Relaxed structures: NiZnAl4

In NiZnAl4, one Al atom in 16 was replaced by Si, Fe or Sn. All runs used one cell of 24 atoms, in which the atoms and the lattice relaxed.

NiZnAl4 (Fddd), relaxed in r2SCAN:
{"group": "Fddd", "origin": 2, "cell": {"a": 8.173, "b": 8.203, "c": 11.456}, "sites": [["Al", "32h", 0.116, 0.3662, 0.2497], ["Ni", "8a", 0.125, 0.125, 0.125], ["Zn", "8b", 0.125, 0.125, 0.625]]}

NiZnAl4 (Fddd), relaxed in PBEsol:
{"group": "Fddd", "origin": 2, "cell": {"a": 8.163, "b": 8.189, "c": 11.443}, "sites": [["Al", "32h", 0.1163, 0.3665, 0.2497], ["Ni", "8a", 0.125, 0.125, 0.125], ["Zn", "8b", 0.125, 0.125, 0.625]]}

NiZnAl4 (Fddd), relaxed in HSE06:
{"group": "Fddd", "origin": 2, "cell": {"a": 8.201, "b": 8.239, "c": 11.482}, "sites": [["Al", "32h", 0.1153, 0.3657, 0.2496], ["Ni", "8a", 0.125, 0.125, 0.125], ["Zn", "8b", 0.125, 0.125, 0.625]]}

Si substituting for Al in NiZnAl4 (Fddd), 1 in 16, relaxed in r2SCAN:
24
Lattice="-2.8919 -2.8888 -5.6884 -2.8941 -2.8882 5.6892 -5.7875 5.7785 0.0014" pbc="T T T"
Al -4.423 -1.441 -4.267
Al -7.139 1.44 -4.275
Ni -5.774 -2.884 -2.835
Zn -2.896 0.004 -2.826
Al -4.328 -4.244 -1.43
Al -4.333 -1.552 -1.395
Al -7.228 -1.53 -1.425
Al -7.23 1.538 -1.442
Al -4.346 1.546 -1.415
Al -7.235 4.23 -1.417
Ni -8.677 -2.878 -0.008
Zn -5.818 0.036 0.04
Ni -8.649 2.847 0.037
Al -7.336 -1.452 1.424
Al -4.246 -1.439 1.433
Al -1.551 -1.433 1.422
Al -10.043 1.446 1.428
Si -7.394 1.44 1.432
Al -4.199 1.446 1.421
Ni -8.662 0.028 2.813
Zn -5.81 2.858 2.797
Al -4.337 -1.337 4.272
Al -7.233 1.352 4.253
Zn -8.678 2.886 5.68

Si substituting for Al in NiZnAl4 (Fddd), 1 in 16, relaxed in PBEsol:
24
Lattice="-2.8886 -2.8846 -5.6816 -2.8903 -2.8841 5.6822 -5.78 5.7697 0.0012" pbc="T T T"
Al -4.415 -1.438 -4.262
Al -7.132 1.439 -4.271
Ni -5.766 -2.879 -2.831
Zn -2.892 0.004 -2.821
Al -4.321 -4.241 -1.429
Al -7.218 -1.523 -1.423
Al -4.328 -1.546 -1.391
Al -7.221 1.53 -1.442
Al -4.342 1.541 -1.413
Al -7.225 4.224 -1.415
Ni -8.666 -2.874 -0.009
Zn -5.81 0.037 0.042
Ni -8.638 2.842 0.037
Al -7.323 -1.451 1.423
Al -4.243 -1.438 1.433
Al -1.546 -1.431 1.42
Al -10.035 1.444 1.425
Si -7.382 1.437 1.43
Al -4.197 1.443 1.418
Ni -8.651 0.027 2.809
Zn -5.803 2.852 2.791
Al -7.223 1.353 4.247
Al -4.33 -1.336 4.266
Zn -8.668 2.882 5.672

Si substituting for Al in NiZnAl4 (Fddd), 1 in 16, relaxed in HSE06:
24
Lattice="-2.9019 -2.896 -5.6976 -2.9061 -2.8985 5.701 -5.8149 5.8014 0.0008" pbc="T T T"
Al -4.439 -1.442 -4.278
Al -7.163 1.447 -4.285
Ni -5.792 -2.888 -2.839
Zn -2.907 0.009 -2.827
Al -4.342 -4.252 -1.436
Al -4.35 -1.56 -1.391
Al -7.254 -1.534 -1.428
Al -7.266 1.55 -1.442
Al -4.367 1.561 -1.415
Al -7.271 4.238 -1.419
Ni -8.709 -2.88 -0.01
Ni -8.693 2.86 0.04
Zn -5.845 0.046 0.051
Al -7.378 -1.453 1.433
Al -4.257 -1.44 1.439
Al -1.566 -1.437 1.423
Si -7.442 1.445 1.439
Al -10.081 1.455 1.434
Al -4.195 1.454 1.423
Ni -8.707 0.027 2.823
Zn -5.838 2.863 2.792
Al -4.352 -1.33 4.281
Al -7.265 1.35 4.257
Zn -8.715 2.895 5.687

Fe substituting for Al in NiZnAl4 (Fddd), 1 in 16, spin-polarized, relaxed in r2SCAN:
24
Lattice="-2.8917 -2.887 -5.6789 -2.9017 -2.9095 5.6954 -5.7936 5.7967 -0.0063" pbc="T T T"
Al -4.453 -1.441 -4.257
Al -7.137 1.453 -4.258
Ni -5.786 -2.885 -2.833
Al -4.34 -4.231 -1.405
Al -7.249 -1.547 -1.418
Al -4.346 -1.54 -1.403
Al -7.242 1.548 -1.401
Al -4.35 1.553 -1.421
Al -7.25 4.236 -1.417
Zn -5.79 -5.792 0.02
Ni -8.686 -2.899 0.015
Zn -5.813 0.018 0.023
Ni -8.685 2.896 0.015
Al -1.551 -1.47 1.43
Al -7.346 -1.42 1.426
Al -4.242 -1.449 1.433
Al -9.987 1.448 1.43
Fe -7.326 1.426 1.406
Al -4.26 1.45 1.421
Zn -5.796 -2.91 2.848
Ni -8.69 0 2.847
Zn -5.832 2.868 2.817
Al -7.242 1.331 4.249
Al -4.342 -1.347 4.267

Fe substituting for Al in NiZnAl4 (Fddd), 1 in 16, spin-polarized, relaxed in PBEsol:
24
Lattice="-2.8877 -2.8729 -5.6581 -2.8942 -2.9058 5.6781 -5.78 5.7769 -0.0134" pbc="T T T"
Zn -8.656 2.904 -5.66
Al -4.453 -1.437 -4.247
Al -7.126 1.448 -4.243
Ni -5.777 -2.877 -2.827
Ni -5.777 2.894 -2.838
Al -4.339 -4.214 -1.399
Al -7.229 -1.544 -1.412
Al -4.34 -1.522 -1.397
Al -7.231 1.542 -1.377
Al -4.339 1.537 -1.421
Al -7.237 4.231 -1.424
Zn -5.818 0.033 0.034
Ni -8.665 2.888 0.006
Al -1.544 -1.496 1.429
Al -7.328 -1.395 1.419
Al -4.24 -1.441 1.421
Al -9.922 1.437 1.421
Fe -7.295 1.432 1.413
Al -4.271 1.444 1.415
Zn -5.781 -2.908 2.821
Zn -5.817 2.853 2.807
Al -7.224 1.323 4.202
Al -4.332 -1.36 4.251
Ni -5.784 -0.017 5.671

Fe substituting for Al in NiZnAl4 (Fddd), 1 in 16, spin-polarized, relaxed in HSE06:
24
Lattice="-2.8879 -2.942 -5.7106 -2.899 -2.9375 5.7138 -5.7813 5.874 0.0081" pbc="T T T"
Al -4.464 -1.485 -4.283
Al -7.117 1.458 -4.271
Zn -8.685 0.013 -2.802
Ni -5.778 2.914 -2.846
Al -4.343 -4.258 -1.407
Al -7.248 -1.621 -1.429
Al -4.343 -1.584 -1.444
Al -7.238 1.601 -1.386
Al -4.331 1.575 -1.429
Al -7.215 4.283 -1.421
Zn -5.775 -5.865 0.004
Ni -2.893 -2.902 0.004
Zn -5.795 -0.021 -0.031
Ni -2.9 2.922 0.016
Al -7.34 -1.456 1.424
Al -4.236 -1.466 1.43
Al -1.547 -1.476 1.437
Al -9.941 1.464 1.433
Fe -7.269 1.47 1.441
Al -4.298 1.476 1.434
Zn -5.781 -2.958 2.844
Ni -2.909 0.002 2.846
Al -4.346 -1.356 4.284
Al -7.244 1.331 4.284

Sn substituting for Al in NiZnAl4 (Fddd), 1 in 16, relaxed in r2SCAN:
24
Lattice="-2.9123 -2.9292 -5.7439 -2.9152 -2.9203 5.7408 -5.8259 5.8478 0.006" pbc="T T T"
Al -4.459 -1.468 -4.31
Al -7.177 1.458 -4.303
Zn -8.703 0.036 -2.813
Ni -5.849 2.901 -2.846
Al -4.363 -1.585 -1.466
Al -7.282 1.593 -1.469
Al -4.389 -4.277 -1.436
Al -7.287 -1.594 -1.433
Al -4.36 1.566 -1.436
Al -7.288 4.295 -1.431
Zn -5.787 -0.048 -0.055
Ni -2.945 -2.892 -0.025
Ni -2.918 2.917 0.006
Al -7.388 -1.522 1.435
Al -4.271 -1.462 1.438
Al -1.569 -1.401 1.435
Al -10.159 1.466 1.438
Sn -7.335 1.463 1.439
Al -4.228 1.46 1.438
Zn -5.827 -2.914 2.878
Ni -2.926 -0.002 2.871
Al -4.378 -1.359 4.308
Al -7.296 1.353 4.373
Zn -2.917 -2.922 5.734

Sn substituting for Al in NiZnAl4 (Fddd), 1 in 16, relaxed in PBEsol:
24
Lattice="-2.9087 -2.9234 -5.7375 -2.9105 -2.9147 5.734 -5.8173 5.8362 0.0054" pbc="T T T"
Al -4.451 -1.464 -4.304
Al -7.171 1.455 -4.299
Zn -8.692 0.037 -2.811
Ni -5.84 2.896 -2.844
Al -4.355 -1.579 -1.467
Al -7.27 1.585 -1.465
Al -4.383 -4.273 -1.434
Al -7.278 -1.586 -1.432
Al -4.355 1.561 -1.435
Al -7.277 4.289 -1.43
Zn -5.778 -0.05 -0.055
Ni -2.94 -2.888 -0.025
Zn -0.003 -0.002 -0.005
Ni -2.914 2.911 0.005
Al -7.375 -1.517 1.433
Al -4.268 -1.46 1.437
Al -1.563 -1.4 1.433
Al -10.145 1.463 1.436
Sn -7.321 1.46 1.436
Al -4.227 1.457 1.436
Zn -5.818 -2.908 2.874
Ni -2.922 -0.002 2.868
Al -4.371 -1.36 4.304
Al -7.284 1.355 4.365

Sn substituting for Al in NiZnAl4 (Fddd), 1 in 16, relaxed in HSE06:
24
Lattice="-2.9215 -2.9399 -5.7546 -2.9249 -2.9296 5.7511 -5.8495 5.8726 0.007" pbc="T T T"
Al -4.479 -1.473 -4.317
Al -7.196 1.464 -4.31
Ni -5.871 2.915 -2.851
Zn -8.736 0.037 -2.817
Al -4.379 -1.597 -1.468
Al -7.311 1.614 -1.473
Al -4.404 -4.285 -1.439
Al -7.313 -1.608 -1.437
Al -4.375 1.582 -1.439
Al -7.316 4.31 -1.433
Zn -5.812 -0.043 -0.056
Ni -2.955 -2.901 -0.026
Ni -2.931 2.928 0.007
Al -7.422 -1.524 1.438
Al -4.28 -1.465 1.439
Al -1.581 -1.406 1.439
Al -10.188 1.477 1.443
Sn -7.367 1.473 1.44
Al -4.239 1.467 1.443
Zn -5.847 -2.921 2.883
Ni -2.939 -0.002 2.876
Al -4.394 -1.357 4.319
Al -7.323 1.353 4.382
Zn -8.773 2.939 5.753
